Relaxed structures: YbRu2Ge2

In YbRu2Ge2, one Ru atom in 10 was replaced by Fe or Ag. All runs used one cell of 25 atoms, in which the atoms and the lattice relaxed.

YbRu2Ge2 (I4/mmm), relaxed in PBEsol:
{"group": "I4/mmm", "cell": {"a": 4.186, "c": 9.909}, "sites": [["Ge", "4e", 0, 0, 0.3713], ["Ru", "4d", 0, 0.5, 0.25], ["Yb", "2a", 0, 0, 0]]}

Fe substituting for Ru in YbRu2Ge2 (I4/mmm), 1 in 10, spin-polarized, relaxed in PBEsol:
{"group": "I-4", "cell": {"a": 9.256, "c": 10.031}, "sites": [["Fe", "2b", 0, 0, 0.5], ["Ge", "4f", 0, 0.5, 0.1222], ["Ge", "8g", 0.0981, 0.8041, 0.6255], ["Ge", "8g", 0.101, 0.799, 0.879], ["Ru", "2a", 0, 0, 0], ["Ru", "8g", 0.0981, 0.2957, 0.4997], ["Ru", "8g", 0.1016, 0.3018, 0.9979], ["Yb", "2d", 0, 0.5, 0.75], ["Yb", "8g", 0.1001, 0.7999, 0.2476]]}

Ag substituting for Ru in YbRu2Ge2 (I4/mmm), 1 in 10, relaxed in PBEsol:
{"group": "I-4", "cell": {"a": 9.326, "c": 10.057}, "sites": [["Ag", "2b", 0, 0, 0.5], ["Ge", "4f", 0, 0.5, 0.1221], ["Ge", "8g", 0.1022, 0.8, 0.8803], ["Ge", "8g", 0.1044, 0.7895, 0.6282], ["Ru", "2a", 0, 0, 0], ["Ru", "8g", 0.0969, 0.301, 0.0004], ["Ru", "8g", 0.0988, 0.2954, 0.4995], ["Yb", "2d", 0, 0.5, 0.75], ["Yb", "8g", 0.0999, 0.7979, 0.2477]]}

Ag substituting for Ru in YbRu2Ge2 (I4/mmm), 1 in 10, relaxed in r2SCAN:
{"group": "I-4", "cell": {"a": 9.403, "c": 10.084}, "sites": [["Ag", "2b", 0, 0, 0.5], ["Ge", "4f", 0, 0.5, 0.1205], ["Ge", "8g", 0.1024, 0.8001, 0.8819], ["Ge", "8g", 0.1049, 0.7887, 0.6269], ["Ru", "2a", 0, 0, 0], ["Ru", "8g", 0.0965, 0.301, 0.0004], ["Ru", "8g", 0.0988, 0.2952, 0.4996], ["Yb", "2d", 0, 0.5, 0.75], ["Yb", "8g", 0.0999, 0.798, 0.2479]]}
